Crystal record: Hf3GaC2 (P63/mmc)

The starting structure is a calculated one from the Alexandria database (agm002201886).

Structure relaxed by r2SCAN in the program VASP. Relaxed separately: PBEsol (VASP), the machine-learned potential PET-MAD-S 1.6 and BEEF-vdW (VASP).

Computing times, on virtual CPUs of a shared Intel Xeon server
Method | k-points | One run
r2SCAN (VASP) | 10×10×2 | not given
r2SCAN (GPAW) | 10×10×2 | 13 min on 8 CPUs
PBEsol (VASP) | 10×10×2 | not given
BEEF-vdW (VASP) | 10×10×2 | not given
TPSS (VASP) | 10×10×2 | not given
PET-MAD-S 1.6 | n/a | under 1 s on 1 CPU
One run is the wall time to compute the 12-atom cell from scratch, at fixed geometry with those k-points, plus any analysis of its bands, orbitals and charges, which differs between methods.

The formation energy's elemental references include diamond-cubic C. BEEF-vdW is a GGA with nonlocal correlation for dispersion forces, fitted with surface chemistry in mind. The density of states is a broadened average over interpolated bands, and can be 20% or more from the value at the Fermi level itself.

The crystal is hexagonal (P63/mmc). Its primitive cell in extended XYZ format, in Å:
12
Lattice="3.2871 0 0 -1.6435 2.8467 0 0 0 19.1545" pbc="T T T"
C 0 1.898 10.96
C 1.644 0.949 8.195
C 1.644 0.949 1.382
C 0 1.898 17.772
Ga 0 0 4.789
Ga 0 0 14.366
Hf 0 0 0
Hf 0 0 9.577
Hf 0 1.898 2.554
Hf 1.644 0.949 16.601
Hf 1.644 0.949 12.131
Hf 0 1.898 7.023

At 0 K, PET-MAD-S 1.6 finds a vibration that is very soft or unstable.

Property | Method and value
Formation energy (eV/atom) | r2SCAN gives −1.019, PBEsol gives −0.925, PET-MAD-S 1.6 gives −0.976, BEEF-vdW gives −0.886
Volume per atom (Å³) | r2SCAN gives 14.94, PBEsol gives 14.71, PET-MAD-S 1.6 gives 14.92, BEEF-vdW gives 15.18
Bulk modulus (GPa) | PET-MAD-S 1.6 gives 162
Density of states within 0.4 eV of E_F (states/eV per atom) | r2SCAN gives 0.22, PBEsol gives 0.24, BEEF-vdW gives 0.25

It has no band gap in r2SCAN, and the states at the Fermi level are mainly Hf d.